Triclinic Co2NiIr2Al5 from first principles

This crystal was built from Co2Ni3Al5 (C2/m; itself made from NiAl by substitution) by replacing 66.7% of the Ni by Ir in an ordered pattern, then rearranging the Ir and Ni atoms into a pattern of space group P1.

How was it computed?
r2SCAN: meta-GGA DFT (our DFT code), gave the structure
HSE06: hybrid DFT (our DFT code), at the r2SCAN geometry

Computing times, on virtual CPUs of a shared AMD EPYC server
Method | k-points | One run
r2SCAN (our DFT code) | 5×5×5 | 3.1 min on 2 CPUs
r2SCAN (VASP) | 5×5×5 | not given
r2SCAN+rVV10 (our DFT code) | 5×5×5 | 1.8 min on 2 CPUs
HSEsol (our DFT code) | 5×5×5 | 3.2 min on 8 CPUs
HSE06 (our DFT code) | 5×5×5 | 3 min on 8 CPUs
PBEsol+DMFT (w2dynamics) | 6×6×6 | not given
One run is the wall time to compute the 20-atom cell from scratch, at fixed geometry with those k-points, plus any analysis of its bands, orbitals and charges, which differs between methods. DMFT's k-points and times are for primitive cells, which can have fewer atoms, and one run covers its bands and all the iterations of its loop.

The properties listed below are for a state with no moment on Co or Ni. HSE06 tends to make a metal's bands too wide and its moments too large, so a GGA is often nearer to measurement. The density of states is a broadened average over interpolated bands, and can be 20% or more from the value at the Fermi level itself. A review of the runs doubts the formation energy and density of states from r2SCAN (our DFT code), r2SCAN+rVV10 (our DFT code), HSEsol (our DFT code) and HSE06 (our DFT code), as a missing or small moment may come from starting with too little spin, or none.

Where are the atoms?
The crystal is triclinic (P1). Its primitive cell in POSCAR format:
Co2NiIr2Al5
1.0
-6.2094 2.0491 0.022
1.3973 4.0993 -4.8515
1.3985 -4.0937 -4.8465
Al Co Ir Ni
10 4 4 2
Direct
0.8081 0.8486 0.2595
0.8062 0.3547 0.7508
0.4005 0.0617 0.2608
0.3886 0.5525 0.7476
0.9985 0.7483 0.7484
0.0065 0.257 0.2602
0.5977 0.954 0.7456
0.6025 0.447 0.2555
0.1934 0.1588 0.7392
0.1896 0.6425 0.2535
0.1985 0.9036 0.5014
0.1997 0.4021 0.0035
0.8059 0.0996 0.5032
0.7982 0.6011 0.9998
0.001 0.0032 0.003
0.5939 0.7023 0.502
0.5992 0.2055 0.0026
0.398 0.8003 0.9997
0.99 0.5035 0.4982
0.4088 0.3023 0.5066

What does the calculation predict?
Method | Formation energy (eV/atom) | Volume per atom (Å³) | Density of states within 0.4 eV of E_F (states/eV per atom)
r2SCAN | −0.752 | 12.32 | 0.39
HSE06 | n/a | n/a | 0.25

It has no band gap in r2SCAN. It has none in HSEsol or HSE06 either. Dynamical mean-field theory (PBEsol+DMFT in w2dynamics; U = 7.3 eV and J = 0.88 eV on Co d; U = 8.5 eV and J = 0.93 eV on Ni d) describes the paramagnet at 600 K. Such results depend on U and J. The paramagnet is a Fermi liquid. It has a mass enhancement of 1.3 and no large unscreened d moment.

What is known of its stability?
At 0 K, the machine-learned potential MACE-MPA-0 finds no imaginary vibration at the zone centre. In r2SCAN another ordering, of space group P-1, lies 20 meV/atom lower.